Relaxed structures: MgAg2Cu

The outermost plane of Ag on both faces of a (100) film of MgAg2Cu was replaced by Pd, Cd or Au. The film has 20 atoms in its cell. They relaxed, at the in-plane lattice that an earlier step gave it.

A (100) film of MgAg2Cu, about 10 Å thick ({110} on the underlying tetragonal axes), relaxed in PBEsol:
20
Lattice="7.7466 0 0 0 4.0156 0 0 0 21.0165" pbc="T T F"
Mg 3.873 2.008 6.388
Ag 1.805 0 6.519
Ag 5.942 0 6.519
Cu 0 2.008 6.692
Cu 3.873 0 8.377
Ag 1.989 2.008 8.492
Ag 5.757 2.008 8.492
Mg 0 0 8.59
Ag 1.993 0 10.508
Ag 5.754 0 10.508
Cu 0 2.008 10.508
Mg 3.873 2.008 10.508
Mg 0 0 12.427
Ag 1.989 2.008 12.525
Ag 5.757 2.008 12.525
Cu 3.873 0 12.639
Cu 0 2.008 14.325
Ag 1.805 0 14.497
Ag 5.942 0 14.497
Mg 3.873 2.008 14.629

A (100) film of MgAg2Cu, about 10 Å thick ({110} on the underlying tetragonal axes), relaxed in r2SCAN:
20
Lattice="7.7466 0 0 0 4.0156 0 0 0 21.0165" pbc="T T F"
Mg 3.873 2.008 6.332
Ag 1.802 0 6.446
Ag 5.944 0 6.446
Cu 0 2.008 6.644
Cu 3.873 0 8.346
Ag 1.996 2.008 8.457
Ag 5.751 2.008 8.457
Mg 0 0 8.554
Ag 1.98 0 10.508
Ag 5.767 0 10.508
Cu 0 2.008 10.508
Mg 3.873 2.008 10.508
Mg 0 0 12.463
Ag 1.996 2.008 12.559
Ag 5.751 2.008 12.559
Cu 3.873 0 12.67
Cu 0 2.008 14.373
Ag 1.802 0 14.57
Ag 5.944 0 14.57
Mg 3.873 2.008 14.684

A (100) film of MgAg2Cu, about 10 Å thick ({110} on the underlying tetragonal axes), with Pd for the outermost Ag, relaxed in PBEsol:
20
Lattice="7.7466 0 0 0 4.0156 0 0 0 21.2425" pbc="T T F"
Mg 3.873 2.008 6.549
Pd 1.878 0 6.794
Pd 5.868 0 6.794
Cu 0 2.008 6.774
Cu 3.873 0 8.524
Mg 0 0 8.633
Ag 1.965 2.008 8.636
Ag 5.781 2.008 8.636
Ag 1.963 0 10.621
Ag 5.783 0 10.621
Cu 0 2.008 10.621
Mg 3.873 2.008 10.621
Mg 0 0 12.61
Ag 1.965 2.008 12.606
Ag 5.781 2.008 12.606
Cu 3.873 0 12.719
Pd 1.878 0 14.448
Pd 5.868 0 14.448
Cu 0 2.008 14.469
Mg 3.873 2.008 14.694

A (100) film of MgAg2Cu, about 10 Å thick ({110} on the underlying tetragonal axes), with Pd for the outermost Ag, relaxed in r2SCAN:
20
Lattice="7.7466 0 0 0 4.0156 0 0 0 21.2425" pbc="T T F"
Mg 3.873 2.008 6.497
Pd 1.889 0 6.729
Pd 5.857 0 6.729
Cu 0 2.008 6.716
Cu 3.873 0 8.491
Mg 0 0 8.585
Ag 1.968 2.008 8.606
Ag 5.779 2.008 8.606
Ag 1.947 0 10.621
Ag 5.8 0 10.621
Cu 0 2.008 10.621
Mg 3.873 2.008 10.621
Ag 1.968 2.008 12.637
Ag 5.779 2.008 12.637
Mg 0 0 12.658
Cu 3.873 0 12.751
Pd 1.889 0 14.513
Pd 5.857 0 14.513
Cu 0 2.008 14.526
Mg 3.873 2.008 14.746

A (100) film of MgAg2Cu, about 10 Å thick ({110} on the underlying tetragonal axes), with Cd for the outermost Ag, relaxed in PBEsol:
20
Lattice="7.7466 0 0 0 4.0156 0 0 0 21.2425" pbc="T T F"
Cd 1.731 0 6.447
Cd 6.016 0 6.447
Mg 3.873 2.008 6.516
Cu 0 2.008 6.794
Cu 3.873 0 8.504
Ag 1.987 2.008 8.606
Ag 5.76 2.008 8.606
Mg 0 0 8.76
Ag 2.006 0 10.621
Ag 5.741 0 10.621
Cu 0 2.008 10.621
Mg 3.873 2.008 10.621
Mg 0 0 12.483
Ag 1.987 2.008 12.637
Ag 5.76 2.008 12.637
Cu 3.873 0 12.739
Cu 0 2.008 14.449
Mg 3.873 2.008 14.726
Cd 1.731 0 14.796
Cd 6.016 0 14.796

A (100) film of MgAg2Cu, about 10 Å thick ({110} on the underlying tetragonal axes), with Cd for the outermost Ag, relaxed in r2SCAN:
20
Lattice="7.7466 0 0 0 4.0156 0 0 0 21.2425" pbc="T T F"
Cd 1.724 0 6.353
Cd 6.023 0 6.353
Mg 3.873 2.008 6.447
Cu 0 2.008 6.739
Cu 3.873 0 8.486
Ag 1.997 2.008 8.566
Ag 5.75 2.008 8.566
Mg 0 0 8.717
Ag 1.99 0 10.621
Ag 5.757 0 10.621
Cu 0 2.008 10.621
Mg 3.873 2.008 10.621
Mg 0 0 12.526
Ag 1.997 2.008 12.676
Ag 5.75 2.008 12.676
Cu 3.873 0 12.756
Cu 0 2.008 14.503
Mg 3.873 2.008 14.795
Cd 1.724 0 14.89
Cd 6.023 0 14.89

A (100) film of MgAg2Cu, about 10 Å thick ({110} on the underlying tetragonal axes), with Au for the outermost Ag, relaxed in PBEsol:
20
Lattice="7.7466 0 0 0 4.0156 0 0 0 21.2425" pbc="T T F"
Mg 3.873 2.008 6.453
Au 1.84 0 6.676
Au 5.906 0 6.676
Cu 0 2.008 6.715
Cu 3.873 0 8.489
Ag 1.976 2.008 8.628
Ag 5.77 2.008 8.628
Mg 0 0 8.662
Ag 1.989 0 10.621
Ag 5.757 0 10.621
Cu 0 2.008 10.621
Mg 3.873 2.008 10.621
Mg 0 0 12.581
Ag 1.976 2.008 12.614
Ag 5.77 2.008 12.614
Cu 3.873 0 12.754
Cu 0 2.008 14.528
Au 1.84 0 14.567
Au 5.906 0 14.567
Mg 3.873 2.008 14.789

A (100) film of MgAg2Cu, about 10 Å thick ({110} on the underlying tetragonal axes), with Au for the outermost Ag, relaxed in r2SCAN:
20
Lattice="7.7466 0 0 0 4.0156 0 0 0 21.2425" pbc="T T F"
Mg 3.873 2.008 6.387
Au 1.858 0 6.607
Au 5.888 0 6.607
Cu 0 2.008 6.655
Cu 3.873 0 8.47
Mg 0 0 8.603
Ag 1.982 2.008 8.598
Ag 5.764 2.008 8.598
Ag 1.964 0 10.621
Ag 5.782 0 10.621
Cu 0 2.008 10.621
Mg 3.873 2.008 10.621
Mg 0 0 12.64
Ag 1.982 2.008 12.645
Ag 5.764 2.008 12.645
Cu 3.873 0 12.773
Au 1.858 0 14.635
Au 5.888 0 14.635
Cu 0 2.008 14.587
Mg 3.873 2.008 14.855
